Relaxed structures: WMo3S2Te6

In WMo3S2Te6, one Te atom in 18 (site 5 of 6) was replaced by Sb or Bi. All runs used one cell of 36 atoms, in which the atoms and the lattice relaxed.

WMo3S2Te6 (P3m1), relaxed in rev-vdW-DF2 (VASP):
{"group": "P3m1", "cell": {"a": 3.441, "c": 27.204}, "sites": [["Mo", "1a", 0, 0, 0.1271], ["Mo", "1c", "2/3", "1/3", 0.39], ["Mo", "1c", "2/3", "1/3", 0.8655], ["S", "1a", 0, 0, 0.443], ["S", "1c", "2/3", "1/3", 0.6814], ["Te", "1a", 0, 0, 0.321], ["Te", "1a", 0, 0, 0.7974], ["Te", "1a", 0, 0, 0.9335], ["Te", "1c", "2/3", "1/3", 0.0589], ["Te", "1c", "2/3", "1/3", 0.1951], ["Te", "1c", "2/3", "1/3", 0.5588], ["W", "1a", 0, 0, 0.6283]]}

Sb substituting for Te (site 5 of 6) in WMo3S2Te6 (P3m1), 1 in 18, relaxed in rev-vdW-DF2 (VASP):
{"group": "P31m", "cell": {"a": 5.966, "c": 27.077}, "sites": [["Mo", "1a", 0, 0, 0.1279], ["Mo", "2b", "1/3", "2/3", 0.1276], ["Mo", "3c", 0, 0.3319, 0.3927], ["Mo", "3c", 0, 0.3334, 0.8647], ["S", "1a", 0, 0, 0.4436], ["S", "2b", "1/3", "2/3", 0.4437], ["S", "3c", 0, 0.3334, 0.6804], ["Sb", "1a", 0, 0, 0.3199], ["Te", "1a", 0, 0, 0.7964], ["Te", "1a", 0, 0, 0.933], ["Te", "2b", "1/3", "2/3", 0.3226], ["Te", "2b", "1/3", "2/3", 0.7964], ["Te", "2b", "1/3", "2/3", 0.9331], ["Te", "3c", 0, 0.3331, 0.0593], ["Te", "3c", 0, 0.3333, 0.5573], ["Te", "3c", 0, 0.3335, 0.1961], ["W", "1a", 0, 0, 0.6271], ["W", "2b", "1/3", "2/3", 0.6271]]}

Sb substituting for Te (site 5 of 6) in WMo3S2Te6 (P3m1), 1 in 18, relaxed in r2SCAN+rVV10 (VASP):
{"group": "P31m", "cell": {"a": 5.978, "c": 27.342}, "sites": [["Mo", "1a", 0, 0, 0.1276], ["Mo", "2b", "1/3", "2/3", 0.1274], ["Mo", "3c", 0, 0.3319, 0.3932], ["Mo", "3c", 0, 0.3334, 0.8642], ["S", "1a", 0, 0, 0.4431], ["S", "2b", "1/3", "2/3", 0.4432], ["S", "3c", 0, 0.3334, 0.6793], ["Sb", "1a", 0, 0, 0.3218], ["Te", "1a", 0, 0, 0.7972], ["Te", "1a", 0, 0, 0.9312], ["Te", "2b", "1/3", "2/3", 0.3244], ["Te", "2b", "1/3", "2/3", 0.7972], ["Te", "2b", "1/3", "2/3", 0.9313], ["Te", "3c", 0, 0.3331, 0.0604], ["Te", "3c", 0, 0.3333, 0.5588], ["Te", "3c", 0, 0.3336, 0.1945], ["W", "1a", 0, 0, 0.627], ["W", "2b", "1/3", "2/3", 0.627]]}

Bi substituting for Te (site 5 of 6) in WMo3S2Te6 (P3m1), 1 in 18, relaxed in rev-vdW-DF2 (VASP):
{"group": "P31m", "cell": {"a": 5.974, "c": 27.118}, "sites": [["Bi", "1a", 0, 0, 0.317], ["Mo", "1a", 0, 0, 0.127], ["Mo", "2b", "1/3", "2/3", 0.1268], ["Mo", "3c", 0, 0.3334, 0.8646], ["Mo", "3c", 0, 0.3345, 0.3939], ["S", "1a", 0, 0, 0.4433], ["S", "2b", "1/3", "2/3", 0.4447], ["S", "3c", 0, 0.3334, 0.6807], ["Te", "1a", 0, 0, 0.7964], ["Te", "1a", 0, 0, 0.9327], ["Te", "2b", "1/3", "2/3", 0.3237], ["Te", "2b", "1/3", "2/3", 0.7964], ["Te", "2b", "1/3", "2/3", 0.9327], ["Te", "3c", 0, 0.3331, 0.0586], ["Te", "3c", 0, 0.3331, 0.558], ["Te", "3c", 0, 0.3339, 0.195], ["W", "1a", 0, 0, 0.6276], ["W", "2b", "1/3", "2/3", 0.6275]]}

Bi substituting for Te (site 5 of 6) in WMo3S2Te6 (P3m1), 1 in 18, relaxed in r2SCAN+rVV10 (VASP):
{"group": "P31m", "cell": {"a": 5.986, "c": 27.381}, "sites": [["Bi", "1a", 0, 0, 0.3188], ["Mo", "1a", 0, 0, 0.1271], ["Mo", "2b", "1/3", "2/3", 0.1269], ["Mo", "3c", 0, 0.3333, 0.8642], ["Mo", "3c", 0, 0.3348, 0.3942], ["S", "1a", 0, 0, 0.4425], ["S", "2b", "1/3", "2/3", 0.4441], ["S", "3c", 0, 0.3334, 0.6795], ["Te", "1a", 0, 0, 0.7973], ["Te", "1a", 0, 0, 0.931], ["Te", "2b", "1/3", "2/3", 0.3253], ["Te", "2b", "1/3", "2/3", 0.7973], ["Te", "2b", "1/3", "2/3", 0.931], ["Te", "3c", 0, 0.3331, 0.06], ["Te", "3c", 0, 0.3331, 0.5592], ["Te", "3c", 0, 0.3338, 0.1938], ["W", "1a", 0, 0, 0.6273], ["W", "2b", "1/3", "2/3", 0.6272]]}
